Relaxed structures: NbP2

In NbP2, every Nb atom was replaced by V, Mo, Ta or W. Each began in the structure of NbP2, and the atoms and the lattice relaxed within its symmetry.

VP2 (C2/m), held on the lattice of NbP2, relaxed in PBEsol (VASP):
{"group": "C2/m", "cell": {"a": 8.819, "b": 3.24, "c": 7.489, "beta": 118.96}, "sites": [["P", "4i", 0.1001, 0.5, 0.9091], ["P", "4i", 0.1446, 0, 0.5307], ["V", "4i", 0.1556, 0, 0.1981]]}
